Computed properties of Re3HfS4Te4 (R3m)

This crystal was derived from Re3SnS4Te4 (R3m; itself made from ReSTe by substitution) by replacing Sn by Zr, then replacing Zr by Hf.

How was it computed?
VASP relaxed the cell in r2SCAN, with PBE PAW potentials (S, Te, Hf_pv, Re), a 450 eV cutoff, Gaussian smearing of 0.1 eV. That geometry also served for the hybrid HSE06 (VASP). A copy was also relaxed with PBEsol (GPAW) and the machine-learned potential MACE-MPA-0.

Computing times, on virtual CPUs of a shared Intel Xeon server
Method | k-points | One run
r2SCAN (VASP) | 6×6×6 | not given
r2SCAN (GPAW) | 6×6×6 | 4.6 min on 8 CPUs
PBEsol (GPAW) | 6×6×6 | 2.2 min on 8 CPUs
HSE06 (VASP) | 6×6×6 | not given
MACE-MPA-0 | n/a | under 1 s on 1 CPU
One run is the wall time to compute the 12-atom cell from scratch, at fixed geometry with those k-points, plus any analysis of its bands, orbitals and charges, which differs between methods. HSE06 (VASP) takes its exact exchange from every second k-point along each axis.

The formation energy's elemental references include the S8 molecule. HSE06 tends to make a metal's bands too wide and its moments too large, so a GGA is often nearer to measurement. The density of states is a broadened average over interpolated bands, and can be 20% or more from the value at the Fermi level itself.

Where are the atoms?
data_Re3HfS4Te4
_symmetry_space_group_name_H-M 'R3m'
_symmetry_Int_Tables_number 160
_cell_length_a 7.045
_cell_length_b 7.045
_cell_length_c 19.385
_cell_angle_alpha 90
_cell_angle_beta 90
_cell_angle_gamma 120
loop_
_atom_site_label
_atom_site_fract_x
_atom_site_fract_y
_atom_site_fract_z
S1 0.3191 0.1595 0.2954
S2 0 0 0.1242
Hf1 0 0 0.9032
Te1 0 0 0.6328
Te2 0.5011 0.0021 0.1155
Re1 0.2614 0.1307 0.0357

What does the calculation predict?
Property | r2SCAN | HSE06 | PBEsol | MACE-MPA-0
Formation energy (eV/atom) | −0.593 | n/a | −0.556 | −0.565
Volume per atom (Å³) | 23.15 | n/a | 22.23 | 23.07
Bulk modulus (GPa) | n/a | n/a | n/a | 60
Density of states within 0.4 eV of E_F (states/eV per atom) | 0.43 | 0.30 | 0.46 | n/a

It has no band gap in r2SCAN, and the states at the Fermi level are mainly Re d and Te p. It has none in HSE06 either.

What is known of its stability?
At 0 K, MACE-MPA-0 finds no imaginary vibration at the zone centre.